Relaxed structures: Y3LuO6

One point defect at a time was put into Y3LuO6: Y vacancy (site 3 of 3); F interstitial. The perfect cell has 30 atoms. Its lattice was held, and the atoms relaxed.

Y3LuO6 (R3), relaxed in PBE (VASP):
{"group": "R3", "cell": {"a": 5.76, "c": 15.093}, "sites": [["Lu", "3a", 0, 0, 0.8554], ["O", "9b", 0.0415, 0.3644, 0.9167], ["O", "9b", 0.0447, 0.6699, 0.4181], ["Y", "3a", 0, 0, 0.1418], ["Y", "3a", 0, 0, 0.3583], ["Y", "3a", 0, 0, 0.6403]]}

A neutral Y vacancy (site 3 of 3) in Y3LuO6 (R3), 30-atom cell, spin-polarized, relaxed in PBE (VASP):
29
Lattice="-2.8801 4.9885 0 2.8801 4.9885 0 0 0 -15.0925" pbc="T T T"
Y 0 3.326 -14.791
O 0.503 5.247 -13.869
O -1.467 6.918 -13.869
O 0.964 7.789 -13.869
Lu 0 6.651 -12.205
O -1.012 5.115 -11.093
O 1.836 6.543 -11.093
O -0.824 8.296 -11.093
Y 0 3.326 -10.358
Y 0 0 -9.855
O 0.777 1.838 -8.699
O -1.677 3.396 -8.699
O 0.899 4.743 -8.699
Y 0 6.651 -7.982
Lu 0 3.326 -7.174
O -0.799 5.153 -6.277
O 1.697 6.708 -6.277
O -0.898 8.093 -6.277
Y 0 0 -5.496
Y 0 6.651 -4.696
O 1.213 5.006 -3.784
O -2.031 6.424 -3.784
O 0.819 8.524 -3.784
Y 0 3.326 -2.969
Lu 0 0 -2.243
O -0.788 1.821 -1.323
O 1.697 3.396 -1.323
O -0.909 4.76 -1.323
Y 0 6.651 -0.533

A neutral F interstitial in Y3LuO6 (R3), 30-atom cell, spin-polarized, relaxed in PBE (VASP):
31
Lattice="-2.8801 4.9885 0 2.8801 4.9885 0 0 0 -15.0925" pbc="T T T"
Y -0.006 3.33 -14.689
O 0.791 5.22 -13.839
O -1.647 6.683 -13.839
O 0.839 8.063 -13.839
Y 2.875 4.993 -13.061
Lu -0.005 6.655 -12.233
O -0.716 1.513 -11.464
O 1.924 3.622 -11.464
O -1.223 4.854 -11.464
Y -0.005 3.33 -10.402
F -0.004 6.654 -10.092
Y 2.875 4.992 -9.759
O 0.651 1.821 -8.67
O -1.639 3.515 -8.67
O 0.973 4.652 -8.67
Y -0.005 6.655 -7.91
Lu -0.005 3.329 -7.133
O -0.806 5.167 -6.251
O 1.684 6.704 -6.252
O -0.89 8.092 -6.254
Y 2.875 4.992 -5.44
Y -0.005 6.655 -4.628
O 0.834 1.448 -3.745
O 1.204 4.997 -3.745
O 0.825 8.532 -3.745
Y -0.006 3.33 -2.869
Lu 2.874 4.993 -2.189
O -0.802 1.816 -1.248
O 1.703 3.397 -1.248
O -0.918 4.776 -1.248
Y -0.006 6.655 -0.411
